Relaxed structures: Cs2SnHgBr6

Films of Cs2SnHgBr6 were cut with (10-10) or (11-20) faces. Each has the bulk's composition, and bare surfaces. The in-plane lattice was held at the bulk's, and all atoms relaxed.

Cs2SnHgBr6 (R-3), relaxed in HSE06:
{"group": "R-3", "cell": {"a": 8.114, "c": 19.726}, "sites": [["Br", "18f", 0.0057, 0.4752, 0.7487], ["Cs", "6c", 0, 0, 0.2497], ["Hg", "3a", 0, 0, 0], ["Sn", "3b", 0, 0, 0.5]]}

Cs2SnHgBr6 (R-3), relaxed in r2SCAN:
{"group": "R-3", "cell": {"a": 8.077, "c": 19.673}, "sites": [["Br", "18f", 0.004, 0.4791, 0.7491], ["Cs", "6c", 0, 0, 0.2499], ["Hg", "3a", 0, 0, 0], ["Sn", "3b", 0, 0, 0.5]]}

The (10-10) surface of Cs2SnHgBr6 (R-3), 9.2 Å film, relaxed in HSE06:
40
Lattice="8.1154 0 0 0 19.7118 0 0 0 21.835" pbc="T T F"
Br 2.649 8.321 6.283
Br 6.017 18.284 6.37
Br 5.949 4.89 7.015
Sn 4.135 16.551 6.974
Hg 4.265 6.711 7.293
Br 7.748 10.95 7.271
Br 0.384 1.474 7.482
Cs 4.081 1.648 7.696
Cs 4.13 11.364 7.819
Br 5.715 14.942 8.449
Br 2.101 4.922 8.67
Br 1.672 14.541 8.868
Hg 8.025 12.756 9.12
Br 3.452 17.965 9.115
Sn 0.051 3.279 9.429
Cs 0.336 8.077 9.586
Br 4.738 7.947 9.719
Cs 7.949 17.915 9.717
Br 2.2 11.161 10.844
Br 5.868 1.152 10.897
Br 6.305 11.989 10.938
Br 1.858 1.98 10.992
Br 7.435 5.194 12.116
Cs 4.224 14.938 12.118
Cs 3.721 5.064 12.249
Sn 4.007 9.862 12.406
Hg 4.148 0.385 12.715
Br 0.606 14.888 12.72
Br 2.386 18.312 12.967
Br 1.956 8.219 13.165
Br 6.458 17.911 13.386
Cs 8.043 1.777 14.016
Cs 8.092 11.494 14.139
Br 3.673 11.668 14.353
Hg 7.908 6.43 14.542
Br 4.425 2.191 14.564
Br 6.224 8.251 14.82
Sn 8.038 16.302 14.861
Br 6.156 14.569 15.465
Br 1.409 4.82 15.552

The (10-10) surface of Cs2SnHgBr6 (R-3), 9.2 Å film, relaxed in PBEsol:
40
Lattice="7.997 0 0 0 19.3689 0 0 0 21.835" pbc="T T F"
Br 2.626 8.173 6.506
Br 5.892 17.971 6.593
Br 5.867 4.676 7.317
Sn 4.072 16.193 7.268
Br 7.695 10.69 7.359
Br 0.274 1.38 7.509
Hg 4.165 6.504 7.545
Cs 3.886 1.539 7.811
Cs 4.156 11.151 7.936
Br 5.756 14.59 8.633
Br 2.035 4.83 8.728
Br 1.747 14.298 8.825
Hg 0.003 12.497 9.206
Sn 7.929 3.186 9.473
Br 3.491 17.591 9.452
Cs 0.396 7.981 9.679
Cs 7.85 17.645 9.799
Br 4.677 7.832 9.905
Br 5.759 1.279 10.857
Br 2.183 11.073 10.858
Br 1.816 1.84 10.977
Br 6.236 11.634 10.978
Br 7.318 5.081 11.93
Cs 4.146 14.636 12.036
Cs 3.603 4.932 12.156
Sn 4.066 9.726 12.362
Br 0.507 14.691 12.383
Hg 3.996 0.416 12.629
Br 2.252 17.983 13.01
Br 1.964 8.083 13.108
Br 6.239 17.692 13.202
Cs 7.84 1.761 13.899
Cs 0.112 11.373 14.024
Hg 7.83 6.409 14.29
Br 3.725 11.532 14.326
Br 4.3 2.223 14.476
Br 6.129 8.236 14.518
Sn 7.923 16.088 14.567
Br 6.104 14.31 15.242
Br 1.372 4.74 15.329

The (10-10) surface of Cs2SnHgBr6 (R-3), 9.2 Å film, relaxed in r2SCAN:
40
Lattice="8.0821 0 0 0 19.6087 0 0 0 21.835" pbc="T T F"
Br 2.551 8.285 6.358
Br 6.042 18.206 6.491
Br 5.982 4.932 7.127
Sn 4.148 16.489 7.113
Hg 4.21 6.69 7.325
Br 7.781 10.899 7.323
Br 0.378 1.436 7.459
Cs 4.088 1.653 7.729
Cs 4.118 11.318 7.852
Br 5.757 14.829 8.506
Br 2.125 4.878 8.669
Br 1.733 14.486 8.858
Hg 8.029 12.713 9.205
Br 3.556 17.87 9.313
Sn 0.051 3.242 9.419
Cs 0.328 8.036 9.627
Br 4.648 7.947 9.781
Cs 7.964 17.837 9.802
Br 5.867 1.224 10.892
Br 2.177 11.171 10.88
Br 6.256 11.849 10.943
Br 1.864 1.901 10.956
Cs 4.159 14.844 12.033
Br 7.475 5.125 12.054
Cs 3.713 5.037 12.208
Sn 3.99 9.831 12.416
Br 0.485 14.811 12.522
Hg 4.094 0.359 12.63
Br 2.308 18.195 12.977
Br 1.916 8.195 13.166
Br 6.367 17.852 13.329
Cs 8.006 1.755 13.983
Cs 8.035 11.42 14.106
Br 3.663 11.636 14.376
Br 4.342 2.174 14.512
Hg 7.913 6.383 14.511
Br 6.141 8.14 14.708
Sn 7.975 16.192 14.722
Br 6.081 14.475 15.344
Br 1.49 4.787 15.477

The (11-20) surface of Cs2SnHgBr6 (R-3), 12.0 Å film, relaxed in HSE06:
30
Lattice="8.07 0.0187 0 -0.1174 11.4443 0 0 0 24.7897" pbc="T T F"
Br 6.834 11.452 6.749
Br 2.087 5.757 6.784
Sn 4.598 0.015 7.974
Br 4.3 2.886 8.243
Br 4.291 8.573 8.426
Cs 0.348 2.903 8.519
Hg 4.016 5.726 8.479
Cs 0.284 8.54 8.531
Br 6.375 5.696 9.8
Br 5.732 0.097 10.411
Br 1.756 0.034 10.502
Br 2.398 5.692 10.847
Br -0.087 8.567 12.343
Hg 0 0 12.395
Cs 3.987 2.712 12.438
Br 8.039 2.896 12.446
Sn -0.059 5.722 12.395
Cs 3.966 8.75 12.352
Br 5.555 5.77 13.943
Br 6.197 11.429 14.288
Br 2.22 11.366 14.379
Br 1.578 5.767 14.989
Cs 7.669 2.923 16.258
Hg 3.937 5.737 16.311
Cs 7.604 8.56 16.271
Br 3.661 2.89 16.364
Br 3.653 8.577 16.547
Sn 3.355 11.448 16.816
Br 1.119 0.011 18.041
Br 5.866 5.705 18.006

The (11-20) surface of Cs2SnHgBr6 (R-3), 12.0 Å film, relaxed in PBEsol:
30
Lattice="7.9373 0.0076 0 -0.1307 11.2666 0 0 0 24.7897" pbc="T T F"
Br 6.781 0.007 6.915
Br 1.94 5.659 6.883
Sn 4.311 11.27 8.173
Br 4.184 2.854 8.439
Hg 3.903 5.634 8.55
Br 4.153 8.426 8.538
Cs 0.313 2.858 8.648
Cs 0.26 8.43 8.637
Br 6.286 5.63 9.889
Br 1.791 0.028 10.43
Br 5.649 0.059 10.574
Br 2.373 5.621 10.916
Hg 0 0 12.395
Cs 3.915 2.669 12.403
Br 7.901 2.81 12.418
Sn -0.065 5.633 12.395
Br -0.094 8.464 12.371
Cs 3.892 8.605 12.387
Br 5.434 5.653 13.873
Br 2.157 11.216 14.215
Br 6.015 11.246 14.359
Br 1.521 5.644 14.901
Cs 7.494 8.416 16.142
Cs 7.546 2.845 16.153
Hg 3.904 5.64 16.24
Br 3.654 2.848 16.251
Br 3.623 8.42 16.351
Sn 3.496 0.005 16.617
Br 1.157 0.001 17.874
Br 5.867 5.616 17.907

The (11-20) surface of Cs2SnHgBr6 (R-3), 12.0 Å film, relaxed in r2SCAN:
30
Lattice="8.0309 0.0143 0 -0.1229 11.393 0 0 0 24.7897" pbc="T T F"
Br 2.011 5.721 6.793
Br 6.768 11.399 6.771
Sn 4.424 11.392 8.013
Br 4.276 2.879 8.338
Hg 3.975 5.693 8.473
Br 4.263 8.522 8.455
Cs 0.33 2.881 8.594
Cs 0.273 8.509 8.591
Br 6.328 5.678 9.883
Br 5.741 0.065 10.427
Br 1.813 0.018 10.491
Br 2.367 5.687 10.843
Hg 0 0 12.395
Cs 3.976 2.7 12.405
Br -0.024 2.848 12.418
Sn -0.061 5.697 12.395
Br 7.932 8.559 12.372
Cs 3.932 8.707 12.385
Br 5.541 5.72 13.946
Br 6.095 11.39 14.298
Br 2.167 11.342 14.363
Br 1.58 5.729 14.907
Cs 7.635 2.898 16.199
Cs 7.578 8.526 16.196
Br 3.645 2.886 16.335
Hg 3.933 5.714 16.317
Br 3.632 8.528 16.452
Sn 3.484 0.015 16.776
Br 1.14 0.008 18.019
Br 5.897 5.687 17.997
